Relaxed structures: Lu2Te3

In Lu2Te3, a fraction x of the Te atoms was replaced by S. Every composition used one cell of 10 atoms with 6 of these sites, and the atoms and the lattice relaxed.

Lu2Te3 (P21/m), relaxed in HSE06 (our DFT code):
{"group": "P2_1/m", "cell": {"a": 7.511, "b": 4.297, "c": 10.803, "beta": 102.42}, "sites": [["Lu", "2e", 0.1341, 0.75, 0.1449], ["Lu", "2e", 0.2709, 0.75, 0.516], ["Te", "2e", 0.0426, 0.25, 0.3435], ["Te", "2e", 0.2489, 0.25, 0.9949], ["Te", "2e", 0.4831, 0.25, 0.6729]]}

Lu2Te3 (P21/m), relaxed in vdW-DF2 (VASP):
{"group": "P2_1/m", "cell": {"a": 7.688, "b": 4.435, "c": 11.041, "beta": 102.07}, "sites": [["Lu", "2e", 0.1385, 0.75, 0.1438], ["Lu", "2e", 0.27, 0.75, 0.5186], ["Te", "2e", 0.045, 0.25, 0.344], ["Te", "2e", 0.246, 0.25, 0.9927], ["Te", "2e", 0.4808, 0.25, 0.6717]]}

Lu4Te5S (Pm), relaxed in PBEsol (our DFT code):
{"group": "Pm", "cell": {"a": 7.166, "b": 4.167, "c": 10.669, "beta": 105.65}, "sites": [["Lu", "1a", 0.6978, 0, 0.4718], ["Lu", "1a", 0.8903, 0, 0.8517], ["Lu", "1b", 0.1632, 0.5, 0.1538], ["Lu", "1b", 0.2568, 0.5, 0.5078], ["S", "1b", 0.4942, 0.5, 0.3555], ["Te", "1a", 0.0115, 0, 0.3267], ["Te", "1a", 0.294, 0, 0.0089], ["Te", "1a", 0.4779, 0, 0.6754], ["Te", "1b", 0.7593, 0.5, 0.9964], ["Te", "1b", 0.9549, 0.5, 0.652]]}

Lu4Te5S (Pm), relaxed in r2SCAN (our DFT code):
{"group": "Pm", "cell": {"a": 7.296, "b": 4.237, "c": 10.837, "beta": 105.63}, "sites": [["Lu", "1a", 0.6965, 0, 0.4692], ["Lu", "1a", 0.889, 0, 0.851], ["Lu", "1b", 0.163, 0.5, 0.1547], ["Lu", "1b", 0.2577, 0.5, 0.5103], ["S", "1b", 0.4921, 0.5, 0.3572], ["Te", "1a", 0.0164, 0, 0.3308], ["Te", "1a", 0.2869, 0, 0.0109], ["Te", "1a", 0.4803, 0, 0.6715], ["Te", "1b", 0.7662, 0.5, 0.9954], ["Te", "1b", 0.9518, 0.5, 0.649]]}

Lu4Te5S (Pm), relaxed in vdW-DF2 (VASP):
{"group": "Pm", "cell": {"a": 7.48, "b": 4.373, "c": 11.109, "beta": 105.35}, "sites": [["Lu", "1a", 0.6948, 0, 0.4661], ["Lu", "1a", 0.8856, 0, 0.8526], ["Lu", "1b", 0.1692, 0.5, 0.1539], ["Lu", "1b", 0.2566, 0.5, 0.5122], ["S", "1b", 0.4924, 0.5, 0.3577], ["Te", "1a", 0.0176, 0, 0.332], ["Te", "1a", 0.2862, 0, 0.0089], ["Te", "1a", 0.4783, 0, 0.6701], ["Te", "1b", 0.77, 0.5, 0.9983], ["Te", "1b", 0.9493, 0.5, 0.6482]]}

Lu4Te3S3 (Pm), relaxed in PBEsol (our DFT code):
{"group": "Pm", "cell": {"a": 6.883, "b": 4.008, "c": 10.442, "beta": 105.69}, "sites": [["Lu", "1a", 0.6928, 0, 0.4871], ["Lu", "1a", 0.9219, 0, 0.8421], ["Lu", "1b", 0.1552, 0.5, 0.1496], ["Lu", "1b", 0.2231, 0.5, 0.5187], ["S", "1b", 0.4774, 0.5, 0.366], ["S", "1b", 0.8224, 0.5, 0.9647], ["S", "1b", 0.9276, 0.5, 0.6415], ["Te", "1a", 0.3338, 0, 0.0188], ["Te", "1a", 0.4664, 0, 0.6934], ["Te", "1a", 0.9794, 0, 0.3183]]}

Lu4Te3S3 (Pm), relaxed in r2SCAN (our DFT code):
{"group": "Pm", "cell": {"a": 7.01, "b": 4.071, "c": 10.576, "beta": 105.78}, "sites": [["Lu", "1a", 0.6928, 0, 0.4845], ["Lu", "1a", 0.9158, 0, 0.8434], ["Lu", "1b", 0.1573, 0.5, 0.15], ["Lu", "1b", 0.224, 0.5, 0.5203], ["S", "1b", 0.4767, 0.5, 0.3675], ["S", "1b", 0.8271, 0.5, 0.9667], ["S", "1b", 0.9282, 0.5, 0.6396], ["Te", "1a", 0.325, 0, 0.0174], ["Te", "1a", 0.4686, 0, 0.6892], ["Te", "1a", 0.9846, 0, 0.3214]]}

Lu4Te3S3 (Pm), relaxed in vdW-DF2 (VASP):
{"group": "Pm", "cell": {"a": 7.189, "b": 4.189, "c": 10.837, "beta": 105.8}, "sites": [["Lu", "1a", 0.6907, 0, 0.4822], ["Lu", "1a", 0.9127, 0, 0.8447], ["Lu", "1b", 0.1629, 0.5, 0.1495], ["Lu", "1b", 0.2214, 0.5, 0.5222], ["S", "1b", 0.4761, 0.5, 0.3686], ["S", "1b", 0.8315, 0.5, 0.9682], ["S", "1b", 0.928, 0.5, 0.6389], ["Te", "1a", 0.3256, 0, 0.0158], ["Te", "1a", 0.4671, 0, 0.6882], ["Te", "1a", 0.984, 0, 0.3218]]}

Lu4TeS5 (Pm), relaxed in PBEsol (our DFT code):
{"group": "Pm", "cell": {"a": 6.67, "b": 3.882, "c": 9.636, "beta": 101.26}, "sites": [["Lu", "1a", 0.7261, 0, 0.4683], ["Lu", "1a", 0.8464, 0, 0.8497], ["Lu", "1b", 0.1332, 0.5, 0.1576], ["Lu", "1b", 0.2633, 0.5, 0.5347], ["S", "1a", 0.0591, 0, 0.3548], ["S", "1a", 0.4862, 0, 0.6612], ["S", "1b", 0.5033, 0.5, 0.3412], ["S", "1b", 0.7725, 0.5, 0.0041], ["S", "1b", 0.9289, 0.5, 0.6463], ["Te", "1a", 0.2811, 0, 0.9821]]}

Lu4TeS5 (Pm), relaxed in r2SCAN (our DFT code):
{"group": "Pm", "cell": {"a": 6.747, "b": 3.933, "c": 9.787, "beta": 101.66}, "sites": [["Lu", "1a", 0.7257, 0, 0.4683], ["Lu", "1a", 0.8468, 0, 0.8494], ["Lu", "1b", 0.1341, 0.5, 0.1578], ["Lu", "1b", 0.2634, 0.5, 0.5348], ["S", "1a", 0.0564, 0, 0.3552], ["S", "1a", 0.4865, 0, 0.659], ["S", "1b", 0.5028, 0.5, 0.3441], ["S", "1b", 0.7762, 0.5, 0.0012], ["S", "1b", 0.9305, 0.5, 0.6449], ["Te", "1a", 0.2777, 0, 0.9853]]}

Lu4TeS5 (Pm), relaxed in vdW-DF2 (VASP):
{"group": "Pm", "cell": {"a": 6.884, "b": 4.041, "c": 10.029, "beta": 101.61}, "sites": [["Lu", "1a", 0.726, 0, 0.4667], ["Lu", "1a", 0.8433, 0, 0.8506], ["Lu", "1b", 0.137, 0.5, 0.1571], ["Lu", "1b", 0.2631, 0.5, 0.5364], ["S", "1a", 0.0553, 0, 0.3553], ["S", "1a", 0.4845, 0, 0.6584], ["S", "1b", 0.5047, 0.5, 0.3449], ["S", "1b", 0.7776, 0.5, 0.0015], ["S", "1b", 0.9311, 0.5, 0.6444], ["Te", "1a", 0.2775, 0, 0.9848]]}

Lu2S3 (P21/m), relaxed in HSE06 (our DFT code):
{"group": "P2_1/m", "cell": {"a": 6.751, "b": 3.905, "c": 9.557, "beta": 100.64}, "sites": [["Lu", "2e", 0.1513, 0.75, 0.1441], ["Lu", "2e", 0.2681, 0.75, 0.5343], ["S", "2e", 0.0675, 0.25, 0.3533], ["S", "2e", 0.2245, 0.25, 0.9869], ["S", "2e", 0.4897, 0.25, 0.6632]]}

Lu2S3 (P21/m), relaxed in PBEsol (our DFT code):
{"group": "P2_1/m", "cell": {"a": 6.645, "b": 3.839, "c": 9.371, "beta": 100.17}, "sites": [["Lu", "2e", 0.1526, 0.75, 0.1434], ["Lu", "2e", 0.267, 0.75, 0.5331], ["S", "2e", 0.0683, 0.25, 0.351], ["S", "2e", 0.2273, 0.25, 0.9824], ["S", "2e", 0.4872, 0.25, 0.6664]]}

Lu2S3 (P21/m), relaxed in r2SCAN (our DFT code):
{"group": "P2_1/m", "cell": {"a": 6.704, "b": 3.885, "c": 9.517, "beta": 100.6}, "sites": [["Lu", "2e", 0.1516, 0.75, 0.1439], ["Lu", "2e", 0.2673, 0.75, 0.533], ["S", "2e", 0.0659, 0.25, 0.3516], ["S", "2e", 0.2264, 0.25, 0.9866], ["S", "2e", 0.4875, 0.25, 0.6642]]}

Lu2S3 (P21/m), relaxed in vdW-DF2 (VASP):
{"group": "P2_1/m", "cell": {"a": 6.834, "b": 3.987, "c": 9.701, "beta": 100.35}, "sites": [["Lu", "2e", 0.1562, 0.75, 0.1421], ["Lu", "2e", 0.267, 0.75, 0.5354], ["S", "2e", 0.0667, 0.25, 0.3519], ["S", "2e", 0.2256, 0.25, 0.9845], ["S", "2e", 0.4854, 0.25, 0.6646]]}
